Monoclinic Ag4Ni5 from first principles

Ag4Ni5 was modelled from Ag4Cu5 (C2/m) by replacing Cu by Ni.

r2SCAN: meta-GGA DFT (VASP), gave the structure
PBEsol: plane-wave DFT (VASP), relaxed for itself
PET-OMat-S: machine-learned potential, relaxed for itself

Computing times, on virtual CPUs of a shared AMD EPYC server
Method | k-points | One run
r2SCAN (VASP) | 13×13×4 | 32 min on 16 CPUs
PBEsol (VASP) | 13×13×4 | 3.6 min on 16 CPUs
PET-OMat-S | n/a | under 1 s on 1 CPU
One run is the wall time to compute the 9-atom cell from scratch, at fixed geometry with those k-points, plus any analysis of its bands, orbitals and charges, which differs between methods.

r2SCAN tends to overstate a metal's moments. The density of states is a broadened average over interpolated bands, and can be 20% or more from the value at the Fermi level itself. The spins were started parallel, and another order may lie lower.

The crystal is monoclinic, C2/m (No. 12), with a = 9.685 Å, b = 2.773 Å, c = 9.732 Å, β = 110.4°. Its sites are Ni 2a (0, 0, 0), 4i (0.688, 0, 0.176), 4i (0.338, 0, 0.081); Ag 4i (0.023, 0, 0.299), 4i (0.337, 0, 0.424).

Formation energy (eV/atom): r2SCAN gives 0.165, PBEsol gives 0.148, PET-OMat-S gives 0.143
Spin moment per atom (μB): r2SCAN gives 0.34, PBEsol gives 0.25
Volume per atom (Å³): r2SCAN gives 13.61, PBEsol gives 13.20, PET-OMat-S gives 13.84
Bulk modulus (GPa): PET-OMat-S gives 127
Density of states within 0.4 eV of E_F (states/eV per atom): r2SCAN gives 0.87, PBEsol gives 1.21

It has no band gap in r2SCAN, and the states at the Fermi level are mainly Ni d.

At 0 K, PET-OMat-S finds a vibration that is very soft or unstable. In r2SCAN it is unstable against its elements.